Computed properties of TiSnTe (P4/nmm)

TiSnTe was modelled from ZrSnTe (P4/nmm) by replacing Zr by Ti.

Method
We optimised the atoms and lattice with plane-wave r2SCAN in our DFT code, keeping the symmetry. For comparison we relaxed it with PBEsol (our DFT code).

Computing times, on virtual CPUs of a shared AMD EPYC server
Method | k-points | One run
r2SCAN (our DFT code) | 9×9×4 | 34 s on 1 CPU
PBEsol (our DFT code) | 9×9×4 | 28 s on 1 CPU
rSCAN (GPAW) | 9×9×4 | not given
OFR2 (VASP) | 9×9×4 | not given
HSE06 (our DFT code) | 9×9×4 | 57 s on 6 CPUs
PBEsol+DMFT (w2dynamics) | 8×8×4 | not given
One run is the wall time to compute the 6-atom cell from scratch, at fixed geometry with those k-points, plus any analysis of its bands, orbitals and charges, which differs between methods. DMFT's k-points and times are for primitive cells, which can have fewer atoms, and one run covers its bands and all the iterations of its loop.

The plasma energy is the unscreened one, from the bands' slopes on the Fermi surface, which was sampled on a fine grid of its own, and not on the k-mesh. It is not the plasmon's energy, which is shifted by transitions between bands. Among metals that have been measured, Drude fits to optical data mostly come within 10% of such values for simple and noble metals. They are up to about 40% lower for transition metals and their compounds, and lower still for strongly correlated ones. The mean over directions is a root mean square, and can be far from the value in any one direction: here the values in the basal plane and along c differ by a factor of up to 3.7. The product ρλ of resistivity and mean free path follows from the Fermi surface alone, which was sampled on a fine grid of its own, and not on the k-mesh. It assumes one mean free path λ for all electrons, and gives neither ρ nor λ by itself. The smaller it is, the less resistivity a thin film's or wire's surfaces add. As a guide to real films it is rough: among metals that have been measured, fits to resistivity against thickness match it for some, and are larger for most, at times tenfold. The mean over directions is a harmonic one, and can be far from the value in any one direction: here the values in the basal plane and along c differ by a factor of up to 9.8.

Structure
Tetragonal, P4/nmm (No. 129, origin choice 1), with a = 4.015 Å, c = 8.365 Å
Ti 2c (1/2, 0, 0.264)
Sn 2a (0, 0, 0)
Te 2c (0, 1/2, 0.380)

Stability
At 0 K, r2SCAN finds no imaginary vibration in a supercell of 108 atoms.

Properties
Formation energy (eV/atom): r2SCAN gives −0.448, PBEsol gives −0.484
Volume per atom (Å³): r2SCAN gives 22.47, PBEsol gives 21.69
Drude plasma energy (mean over directions), in eV: r2SCAN gives 1.73, PBEsol gives 1.94
Resistivity times mean free path, ρλ (mean over directions), in 10⁻¹⁶ Ω m²: r2SCAN gives 54.6, PBEsol gives 42.9

It has no band gap in r2SCAN, and the states at the Fermi level are mainly Ti d. It has none in HSE06 either. Dynamical mean-field theory (PBEsol+DMFT in w2dynamics; U = 3.7 eV and J = 0.57 eV on Ti d; a static U of 2 eV on Te p) describes the paramagnet at 600 K. Such results depend on U and J, and some true Mott insulators stay metals. The paramagnet is a Fermi liquid. It has a mass enhancement of 1.2 and no large unscreened d moment.